Relaxed structures: Ag2Cu2Al

Films of Ag2Cu2Al with (110) faces were cut to different thicknesses. Each has the bulk's composition, and bare surfaces. The in-plane lattice was held at the bulk's, and all atoms relaxed.

The (110) surface of Ag2Cu2Al (I4mm), 4.2 Å film, relaxed in PBEsol (VASP):
10
Lattice="8.2233 0.0006 0 -1.0811 4.0752 0 0 0 15.1083" pbc="T T F"
Cu 4.587 1.217 6.342
Al 2.828 2.931 6.408
Ag 1.787 0.474 6.547
Ag 7.496 1.989 6.548
Cu 5.268 3.579 6.684
Cu 5.809 1.541 8.425
Ag 1.247 2.512 8.562
Ag 6.956 4.026 8.561
Al 3.368 0.894 8.7
Cu 4.047 3.255 8.766

The (110) surface of Ag2Cu2Al (I4mm), 6.3 Å film, relaxed in PBEsol (VASP):
15
Lattice="8.2233 0.0006 0 -1.0811 4.0752 0 0 0 17.2166" pbc="T T F"
Al 2.798 2.923 6.365
Ag 1.727 0.458 6.483
Cu 4.64 1.231 6.533
Ag 7.473 1.983 6.566
Cu 5.349 3.6 6.632
Al 3.3 0.876 8.608
Cu 5.891 1.563 8.608
Ag 1.183 2.495 8.608
Cu 3.999 3.242 8.608
Ag 7.012 4.041 8.608
Cu 5.349 3.6 10.584
Ag 1.727 0.458 10.734
Cu 4.64 1.231 10.684
Ag 7.473 1.983 10.651
Al 2.798 2.923 10.851

The (110) surface of Ag2Cu2Al (I4mm), 8.4 Å film, relaxed in PBEsol (VASP):
20
Lattice="8.2233 0.0006 0 -1.0811 4.0752 0 0 0 19.3249" pbc="T T F"
Al 2.821 2.93 6.402
Ag 1.732 0.459 6.49
Cu 4.63 1.228 6.491
Ag 7.466 1.981 6.542
Cu 5.325 3.594 6.615
Al 3.312 0.879 8.575
Cu 5.911 1.568 8.586
Ag 1.152 2.487 8.593
Ag 6.967 4.029 8.616
Cu 4.077 3.263 8.687
Cu 4.618 1.225 10.638
Ag 1.693 0.449 10.732
Ag 7.508 1.992 10.708
Al 2.772 2.916 10.75
Cu 5.37 3.606 10.739
Cu 5.865 1.556 12.71
Ag 1.191 2.497 12.835
Cu 4.09 3.266 12.834
Ag 6.925 4.018 12.783
Al 3.362 0.892 12.923
